Crystal record: Ta3Nb3GaPt (R-3)

This crystal was modelled from Nb3Al (Pm-3n) by replacing 50% of the Al by Ga in an ordered pattern, then replacing Al by Pt, then making a 2 + 2 superlattice of Nb and Ta (111) planes.

We optimised the atoms and lattice with plane-wave r2SCAN in VASP, keeping the symmetry. For comparison we relaxed it with PBEsol (VASP) and the machine-learned potential PET-OMAD-S.

Computing times, on virtual CPUs of a shared Intel Xeon server
Method | k-points | One run
r2SCAN (VASP) | 6×6×6 | 3.1 min on 12 CPUs
PBEsol (VASP) | 6×6×6 | 2.9 min on 6 CPUs
PET-OMAD-S | n/a | under 1 s on 1 CPU
One run is the wall time to compute the 16-atom cell from scratch, at fixed geometry with those k-points, plus any analysis of its bands, orbitals and charges, which differs between methods.

The density of states is a broadened average over interpolated bands, and can be 20% or more from the value at the Fermi level itself.

Trigonal, R-3 (No. 148, hexagonal axes), with a = 7.306 Å, c = 17.900 Å
Ga 3a (0, 0, 0), 3b (0, 0, 1/2)
Pt 6c (0, 0, 0.2485)
Ta 18f (0.2481, 0.2502, 0.1250)
Nb 18f (0.0796, 0.4185, 0.0407)

Property | Method and value
Formation energy (eV/atom) | r2SCAN gives −0.329, PBEsol gives −0.303, PET-OMAD-S gives −0.317
Volume per atom (Å³) | r2SCAN gives 17.24, PBEsol gives 16.86, PET-OMAD-S gives 16.85
Bulk modulus (GPa) | PET-OMAD-S gives 184
Density of states within 0.4 eV of E_F (states/eV per atom) | r2SCAN gives 1.05, PBEsol gives 1.10

It has no band gap in r2SCAN, and the states at the Fermi level are mainly Nb d and Ta d.

At 0 K, PET-OMAD-S finds no imaginary vibration at the zone centre.